Computed properties of HgSnAs2 (I-42d)

HgSnAs2 was built from ZnSnAs2 (I-42d) by replacing Zn by Hg.

r2SCAN: meta-GGA DFT (our DFT code), gave the structure
PBEsol: plane-wave DFT (our DFT code), relaxed for itself
MACE-MPA-0: machine-learned potential, relaxed for itself

Computing times, on virtual CPUs of a shared AMD EPYC server
Method | k-points | One run
r2SCAN (our DFT code) | 9×9×9 | 4.8 min on 1 CPU
r2SCAN (VASP) | 9×9×9 | not given
PBEsol (our DFT code) | 9×9×9 | 2.7 min on 1 CPU
revTPSS (VASP) | 9×9×9 | not given
PBE0 (our DFT code) | 3×3×3 | 1.8 min on 1 CPU
HSE06 (our DFT code) | 9×9×9 | 1.9 min on 16 CPUs
MACE-MPA-0 | n/a | under 1 s on 1 CPU
One run is the wall time to compute the 8-atom cell from scratch, at fixed geometry with those k-points, plus any analysis of its bands, orbitals and charges, which differs between methods. Semilocal runs correct the energies, forces and stresses of PBE0 (our DFT code) for a coarse k-mesh, and a single run's time leaves them out.

{"space_group": "I-42d (No. 122)", "abc_angstrom": [6.147, 6.147, 12.079], "angles": [90, 90, 90], "sites": [["Hg", "4a", 0, 0, 0], ["As", "8d", 0.25, 0.2467, 0.375], ["Sn", "4b", 0, 0, 0.5]]}

Sn has 4 As at 2.63 Å; Hg has 4 As at 2.66 Å.

At 0 K, r2SCAN finds no imaginary vibration at the zone centre, though MACE-MPA-0 finds a vibration that is very soft or unstable.

Formation energy (eV/atom): r2SCAN gives −0.054, PBEsol gives −0.001, MACE-MPA-0 gives 0.009
Volume per atom (Å³): r2SCAN gives 28.52, PBEsol gives 28.13, MACE-MPA-0 gives 29.57
Bulk modulus (GPa): PBEsol gives 55
Shear modulus (GPa): PBEsol gives 24
Debye temperature from elasticity (K): PBEsol gives 202
Highest TO phonon at Γ (cm⁻¹): r2SCAN gives 225, PBEsol gives 220, MACE-MPA-0 gives 199

It has no band gap in r2SCAN.